Relaxed structures: SrMoF6

Biaxial strain was applied to SrMoF6 in the (100) plane. Positive strain is tensile. Indices refer to the conventional cell of the ordered crystal (C2/m). The atoms and the rest of the lattice relaxed, so that the only stress is the imposed one.

SrMoF6 (C2/m), spin-polarized, relaxed in r2SCAN (our DFT code) (doubtful: it relaxed to a cell whose proportions differ from the given one's by over 8%):
{"group": "C2/m", "cell": {"a": 6.59, "b": 6.85, "c": 5.207, "beta": 106.5}, "sites": [["F", "4i", 0.2095, 0, 0.5084], ["F", "8j", 0.0917, 0.3043, 0.7877], ["Mo", "2d", 0, 0.5, 0.5], ["Sr", "2a", 0, 0, 0]]}

SrMoF6 (C2/m), -0.75% biaxial strain in the (100) plane, spin-polarized, relaxed in PBEsol (GPAW):
{"group": "C2/m", "cell": {"a": 7.002, "b": 6.519, "c": 5.413, "beta": 109.97}, "sites": [["F", "4i", 0.2205, 0, 0.4829], ["F", "8j", 0.088, 0.3001, 0.7885], ["Mo", "2d", 0, 0.5, 0.5], ["Sr", "2a", 0, 0, 0]]}

SrMoF6 (C2/m), -0.75% biaxial strain in the (100) plane, spin-polarized, relaxed in r2SCAN (our DFT code) (doubtful: it relaxed to a cell whose proportions differ from the given one's by over 8%):
{"group": "C2/m", "cell": {"a": 6.63, "b": 6.799, "c": 5.167, "beta": 106.31}, "sites": [["F", "4i", 0.2116, 0, 0.5108], ["F", "8j", 0.0923, 0.3034, 0.7891], ["Mo", "2d", 0, 0.5, 0.5], ["Sr", "2a", 0, 0, 0]]}

SrMoF6 (C2/m), +0.75% biaxial strain in the (100) plane, spin-polarized, relaxed in PBEsol (GPAW):
{"group": "C2/m", "cell": {"a": 6.751, "b": 6.618, "c": 5.494, "beta": 109.59}, "sites": [["F", "4i", 0.2112, 0, 0.4827], ["F", "8j", 0.0894, 0.304, 0.7869], ["Mo", "2d", 0, 0.5, 0.5], ["Sr", "2a", 0, 0, 0]]}

SrMoF6 (C2/m), +0.75% biaxial strain in the (100) plane, spin-polarized, relaxed in r2SCAN (our DFT code) (doubtful: it relaxed to a cell whose proportions differ from the given one's by over 8%):
{"group": "C2/m", "cell": {"a": 6.558, "b": 6.902, "c": 5.246, "beta": 106.73}, "sites": [["F", "4i", 0.2077, 0, 0.5059], ["F", "8j", 0.0913, 0.3052, 0.7864], ["Mo", "2d", 0, 0.5, 0.5], ["Sr", "2a", 0, 0, 0]]}

SrMoF6 (C2/m), +1.5% biaxial strain in the (100) plane, spin-polarized, relaxed in PBEsol (GPAW):
{"group": "C2/m", "cell": {"a": 6.663, "b": 6.667, "c": 5.535, "beta": 109.69}, "sites": [["F", "4i", 0.2075, 0, 0.482], ["F", "8j", 0.0908, 0.3056, 0.786], ["Mo", "2d", 0, 0.5, 0.5], ["Sr", "2a", 0, 0, 0]]}

SrMoF6 (C2/m), +1.5% biaxial strain in the (100) plane, spin-polarized, relaxed in r2SCAN (our DFT code) (doubtful: it relaxed to a cell whose proportions differ from the given one's by over 8%):
{"group": "C2/m", "cell": {"a": 6.531, "b": 6.953, "c": 5.285, "beta": 107.04}, "sites": [["F", "4i", 0.206, 0, 0.5032], ["F", "8j", 0.091, 0.3062, 0.7853], ["Mo", "2d", 0, 0.5, 0.5], ["Sr", "2a", 0, 0, 0]]}

SrMoF6 (C2/m), +1.5% biaxial strain in the (100) plane, other dimensions held, spin-polarized, relaxed in PBEsol (GPAW):
{"group": "C2/m", "cell": {"a": 6.825, "b": 6.667, "c": 5.535, "beta": 109.78}, "sites": [["F", "4i", 0.2127, 0, 0.4773], ["F", "8j", 0.0863, 0.3039, 0.7844], ["Mo", "2d", 0, 0.5, 0.5], ["Sr", "2a", 0, 0, 0]]}

SrMoF6 (C2/m), +1.5% biaxial strain in the (100) plane, other dimensions held, spin-polarized, relaxed in r2SCAN (our DFT code) (doubtful: it relaxed to a cell whose proportions differ from the given one's by over 8%):
{"group": "C2/m", "cell": {"a": 6.599, "b": 6.953, "c": 5.285, "beta": 106.76}, "sites": [["F", "4i", 0.2083, 0, 0.5014], ["F", "8j", 0.0886, 0.3055, 0.7843], ["Mo", "2d", 0, 0.5, 0.5], ["Sr", "2a", 0, 0, 0]]}
